Relaxed structures: GaAl2N3

In GaAl2N3, one Al atom in 8 (site 2 of 4) was replaced by Si, Ge or Er. All runs used one cell of 24 atoms, in which the atoms and the lattice relaxed.

Si substituting for Al (site 2 of 4) in GaAl2N3 (Cm), 1 in 8, relaxed in PBE (VASP):
24
Lattice="0.0099 3.1569 -5.1269 -0.0081 3.1563 5.1265 8.2163 -1.576 -0.0142" pbc="T T T"
N 4.586 1.578 -3.12
N 1.828 3.147 -3.118
Al 0.891 1.579 -2.558
Al 6.407 1.568 -2.602
Al 3.667 3.153 -2.549
N 3.638 0.009 -0.653
N 3.654 3.152 -0.654
N 0.843 4.736 -0.669
N 6.515 1.496 -0.642
N 0.759 1.579 -0.617
Ga 1.802 -0.013 0.018
Si 7.311 0.002 -0.026
Ga 4.577 1.575 0.022
Ga 1.809 3.17 0.019
Al 7.312 3.16 -0.018
Ga 4.575 4.741 0.015
N 7.301 0 1.794
N 7.294 3.158 1.89
N 4.573 1.579 2.013
N 1.81 3.164 2.012
Al 6.397 1.592 2.526
Al 0.915 1.576 2.557
Al 3.643 3.161 2.572
N 6.505 1.668 4.485

Ge substituting for Al (site 2 of 4) in GaAl2N3 (Cm), 1 in 8, relaxed in PBE (VASP):
24
Lattice="-0.0074 3.1834 -5.1623 0.006 3.1815 5.1612 8.2363 -1.5931 0.0108" pbc="T T T"
N 4.573 1.588 -3.156
N 1.83 3.188 -3.152
Al 0.907 1.592 -2.608
Al 6.4 1.598 -2.582
Al 3.667 3.179 -2.568
N 3.67 -0.003 -0.661
N 0.903 1.586 -0.684
N 6.425 1.654 -0.665
N 3.64 3.184 -0.658
N 0.871 4.776 -0.629
Ga 1.835 -0.006 0.02
Ge 7.305 0 0.01
Ga 4.567 1.601 0.018
Ga 1.818 3.185 0.024
Al 7.322 3.183 0.008
Ga 4.573 4.763 0.016
N 7.352 -0.004 2.021
N 4.577 1.592 2.007
N 1.83 3.175 2.015
N 7.312 3.181 1.951
Al 0.937 1.588 2.618
Al 6.407 1.582 2.578
Al 3.664 3.184 2.588
N 6.437 1.531 4.496
